Relaxed structures: SrPtCuZn

In SrPtCuZn, every Cu atom was replaced by Pd or Au. Each began in the structure of SrPtCuZn, and the atoms and the lattice relaxed within its symmetry.

SrPtCuZn (R3m), relaxed in BEEF-vdW (VASP):
{"group": "R3m", "cell": {"a": 4.435, "c": 15.781}, "sites": [["Cu", "3a", 0, 0, 0.8082], ["Pt", "3a", 0, 0, 0.1977], ["Sr", "3a", 0, 0, 0.9999], ["Zn", "3a", 0, 0, 0.5079]]}

SrPtCuZn (R3m), relaxed in HISS+SOC (our DFT code):
{"group": "R3m", "cell": {"a": 4.388, "c": 15.73}, "sites": [["Cu", "3a", 0, 0, 0.8117], ["Pt", "3a", 0, 0, 0.1934], ["Sr", "3a", 0, 0, 0.9987], ["Zn", "3a", 0, 0, 0.5097]]}

SrPtPdZn (R3m), relaxed in PBEsol (our DFT code):
{"group": "R3m", "cell": {"a": 4.385, "c": 15.35}, "sites": [["Pd", "3a", 0, 0, 0.8044], ["Pt", "3a", 0, 0, 0.1994], ["Sr", "3a", 0, 0, 0.001], ["Zn", "3a", 0, 0, 0.5088]]}

SrPtPdZn (R3m), relaxed in BEEF-vdW (VASP):
{"group": "R3m", "cell": {"a": 4.498, "c": 15.568}, "sites": [["Pd", "3a", 0, 0, 0.8013], ["Pt", "3a", 0, 0, 0.2022], ["Sr", "3a", 0, 0, 0.0008], ["Zn", "3a", 0, 0, 0.5094]]}

SrPtPdZn (R3m), relaxed in HISS+SOC (our DFT code):
{"group": "R3m", "cell": {"a": 4.443, "c": 15.394}, "sites": [["Pd", "3a", 0, 0, 0.1958], ["Pt", "3a", 0, 0, 0.8011], ["Sr", "3a", 0, 0, 0.9993], ["Zn", "3a", 0, 0, 0.4902]]}

SrPtAuZn (R3m), relaxed in PBEsol (our DFT code):
{"group": "R3m", "cell": {"a": 4.42, "c": 15.606}, "sites": [["Au", "3a", 0, 0, 0.2024], ["Pt", "3a", 0, 0, 0.7987], ["Sr", "3a", 0, 0, 0], ["Zn", "3a", 0, 0, 0.4852]]}

SrPtAuZn (R3m), relaxed in BEEF-vdW (VASP):
{"group": "R3m", "cell": {"a": 4.535, "c": 15.909}, "sites": [["Au", "3a", 0, 0, 0.792], ["Pt", "3a", 0, 0, 0.2036], ["Sr", "3a", 0, 0, 0.9988], ["Zn", "3a", 0, 0, 0.5193]]}

SrPtAuZn (R3m), relaxed in HSE06 (our DFT code):
{"group": "R3m", "cell": {"a": 4.477, "c": 15.875}, "sites": [["Au", "3a", 0, 0, 0.2017], ["Pt", "3a", 0, 0, 0.7995], ["Sr", "3a", 0, 0, 0.0001], ["Zn", "3a", 0, 0, 0.4851]]}

SrPtAuZn (R3m), relaxed in HISS+SOC (our DFT code):
{"group": "R3m", "cell": {"a": 4.473, "c": 15.86}, "sites": [["Au", "3a", 0, 0, 0.1989], ["Pt", "3a", 0, 0, 0.8014], ["Sr", "3a", 0, 0, 0.9997], ["Zn", "3a", 0, 0, 0.4864]]}

SrPtAuZn (R3m), held on the lattice of SrPtCuZn, relaxed in r2SCAN (our DFT code):
{"group": "R3m", "cell": {"a": 4.341, "c": 15.766}, "sites": [["Au", "3a", 0, 0, 0.7932], ["Pt", "3a", 0, 0, 0.2047], ["Sr", "3a", 0, 0, 0.9997], ["Zn", "3a", 0, 0, 0.516]]}

SrPtAuZn (R3m), held on the lattice of SrPtCuZn, relaxed in PBEsol (our DFT code):
{"group": "R3m", "cell": {"a": 4.318, "c": 15.562}, "sites": [["Au", "3a", 0, 0, 0.2062], ["Pt", "3a", 0, 0, 0.7952], ["Sr", "3a", 0, 0, 0.0002], ["Zn", "3a", 0, 0, 0.4848]]}

SrPtAuZn (R3m), held on the lattice of SrPtCuZn, relaxed in BEEF-vdW (VASP):
{"group": "R3m", "cell": {"a": 4.435, "c": 15.78}, "sites": [["Au", "3a", 0, 0, 0.2105], ["Pt", "3a", 0, 0, 0.7937], ["Sr", "3a", 0, 0, 0.0011], ["Zn", "3a", 0, 0, 0.4811]]}

SrPtAuZn (R3m), held on the lattice of SrPtCuZn, relaxed in HISS+SOC (our DFT code):
{"group": "R3m", "cell": {"a": 4.388, "c": 15.73}, "sites": [["Au", "3a", 0, 0, 0.7978], ["Pt", "3a", 0, 0, 0.2014], ["Sr", "3a", 0, 0, 0], ["Zn", "3a", 0, 0, 0.5145]]}
